Relaxed structures: KLiAu2S2

Films of KLiAu2S2 with (010) faces were cut to different thicknesses. Each has the bulk's composition, and bare surfaces. Indices refer to the conventional cell of the ordered crystal (Amm2). The in-plane lattice was held at the bulk's, and all atoms relaxed.

The (010) surface of KLiAu2S2 (Amm2), 5.9 Å film, relaxed in PBE (doubtful: the cells may differ in a second way, such as a distortion that only some of them made, so their differences needn't come from the stated change):
12
Lattice="6.4505 0 0 0 8.4387 0 0 0 15.9345" pbc="T T F"
S 3.225 5.634 6.17
K 0 7.344 6.291
Au 1.611 3.951 6.397
Au 4.839 3.951 6.397
S 0 2.282 6.599
Li 3.225 2.155 7.549
Li 3.225 6.374 8.385
S 0 6.501 9.336
Au 1.611 8.17 9.538
Au 4.839 8.17 9.538
K 0 3.124 9.644
S 3.225 1.415 9.764

The (010) surface of KLiAu2S2 (Amm2), 8.8 Å film, relaxed in PBE (doubtful: the cells may differ in a second way, such as a distortion that only some of them made, so their differences needn't come from the stated change):
18
Lattice="6.4505 0 0 0 8.4387 0 0 0 18.8691" pbc="T T F"
S 0 2.34 6.135
K 0 7.302 6.349
Au 1.587 4.014 6.48
Au 4.864 4.014 6.48
S 3.225 5.61 6.962
Li 3.225 2.146 7.206
S 3.225 1.491 9.435
K 0 3.081 9.435
Li 3.225 5.891 9.435
S 0 6.583 9.435
Au 1.612 8.246 9.435
Au 4.839 8.246 9.435
Li 3.225 2.146 11.664
S 3.225 5.61 11.908
Au 1.587 4.014 12.389
Au 4.864 4.014 12.389
K 0 7.302 12.52
S 0 2.34 12.734

The (010) surface of KLiAu2S2 (Amm2), 11.7 Å film, relaxed in PBE (doubtful: the cells may differ in a second way, such as a distortion that only some of them made, so their differences needn't come from the stated change):
24
Lattice="6.4505 0 0 0 8.4387 0 0 0 21.8036" pbc="T T F"
S 0 2.185 6.188
K 0 7.296 6.161
Au 1.606 3.838 6.49
Au 4.845 3.838 6.49
S 3.225 5.469 6.912
Li 3.225 2.176 7.726
S 0 6.738 9.179
Li 3.225 6.057 9.289
K 0 3.173 9.412
Au 1.622 8.37 9.5
Au 4.828 8.37 9.5
S 3.225 1.561 9.997
S 3.225 5.78 11.807
Au 1.622 4.151 12.304
Au 4.828 4.151 12.304
K 0 7.392 12.391
Li 3.225 1.838 12.514
S 0 2.519 12.625
Li 3.225 6.395 14.077
S 3.225 1.25 14.892
Au 1.606 8.057 15.313
Au 4.845 8.057 15.313
K 0 3.077 15.643
S 0 6.405 15.615

The (010) surface of KLiAu2S2 (Amm2), 14.7 Å film, relaxed in PBE (doubtful: the cells may differ in a second way, such as a distortion that only some of them made, so their differences needn't come from the stated change):
30
Lattice="6.4505 0 0 0 8.4387 0 0 0 24.7381" pbc="T T F"
S 0 2.292 5.436
K 0 7.517 6.127
Au 1.58 3.686 6.373
Au 4.871 3.686 6.373
S 3.225 5.004 7.422
Li 3.225 2.559 7.968
S 0 6.666 9.117
K 0 3.304 9.298
Au 1.617 8.284 9.496
Au 4.833 8.284 9.496
Li 3.225 5.961 9.753
S 3.225 1.454 10.003
Li 3.225 1.918 12.369
S 0 2.516 12.369
Au 1.618 4.186 12.369
Au 4.832 4.186 12.369
S 3.225 5.876 12.369
K 0 7.383 12.369
S 3.225 1.454 14.735
Li 3.225 5.961 14.985
Au 1.617 8.284 15.242
Au 4.833 8.284 15.242
K 0 3.304 15.44
S 0 6.666 15.621
Li 3.225 2.559 16.77
S 3.225 5.004 17.316
Au 1.58 3.686 18.365
Au 4.871 3.686 18.365
K 0 7.517 18.611
S 0 2.292 19.302
